Relaxed structures: Hg6S3Se2Te

The amount of P in Hg6S3Se2Te was varied, by putting it in place of one S atom (site 3 of 3) in cells of 48 and 24 atoms. In each cell the atoms and the lattice relaxed.

P substituting for S (site 3 of 3) in Hg6S3Se2Te (P3m1), 8.33% P, spin-polarized, relaxed in PBE (VASP):
{"group": "P3m1", "cell": {"a": 8.726, "c": 21.649}, "sites": [["Hg", "1a", 0, 0, 0.1793], ["Hg", "1a", 0, 0, 0.6566], ["Hg", "1b", "1/3", "2/3", 0.0079], ["Hg", "1b", "1/3", "2/3", 0.4856], ["Hg", "1c", "2/3", "1/3", 0.3277], ["Hg", "1c", "2/3", "1/3", 0.8484], ["Hg", "3d", 0.1575, 0.3149, 0.3284], ["Hg", "3d", 0.1667, 0.3335, 0.8504], ["Hg", "3d", 0.3326, 0.1663, 0.4849], ["Hg", "3d", 0.3353, 0.1676, 0.0056], ["Hg", "3d", 0.5, 0.0001, 0.6564], ["Hg", "3d", 0.5016, 0.0032, 0.1769], ["P", "1a", 0, 0, 0.2933], ["S", "1c", "2/3", "1/3", 0.4508], ["S", "1c", "2/3", "1/3", 0.9656], ["S", "3d", 0.0025, 0.5013, 0.2957], ["S", "3d", 0.1669, 0.3339, 0.9675], ["S", "3d", 0.1676, 0.3352, 0.4519], ["Se", "1b", "1/3", "2/3", 0.1315], ["Se", "1b", "1/3", "2/3", 0.6135], ["Se", "3d", 0.333, 0.1665, 0.129], ["Se", "3d", 0.3334, 0.1667, 0.6131], ["Te", "1a", 0, 0, 0.7904], ["Te", "3d", 0.0012, 0.5006, 0.79]]}

P substituting for S (site 3 of 3) in Hg6S3Se2Te (P3m1), 16.7% P, spin-polarized, relaxed in PBE (VASP):
24
Lattice="4.3503 0 0 -2.1751 -3.7674 0 0 0 -43.47" pbc="T T T"
S 2.175 -1.256 -42.707
Hg 2.175 -1.256 -40.209
Te 0 -2.512 -38.879
Hg 0 -2.512 -36.029
Se 0 0 -35.041
Hg 0 0 -32.322
S 2.175 -1.256 -31.529
Hg 2.175 -1.256 -28.924
S 0 -2.512 -28.123
Hg 0 -2.512 -25.535
Se 0 0 -24.554
Hg 0 0 -21.852
S 2.175 -1.256 -21.035
Hg 2.175 -1.256 -18.473
Te 0 -2.512 -17.192
Hg 0 -2.512 -14.259
Se 0 0 -13.353
Hg 0 0 -10.515
S 2.175 -1.256 -9.84
Hg 2.175 -1.256 -7.038
P 0 -2.512 -6.446
Hg 0 -2.512 -3.963
Se 0 0 -2.791
Hg 0 0 -0.164
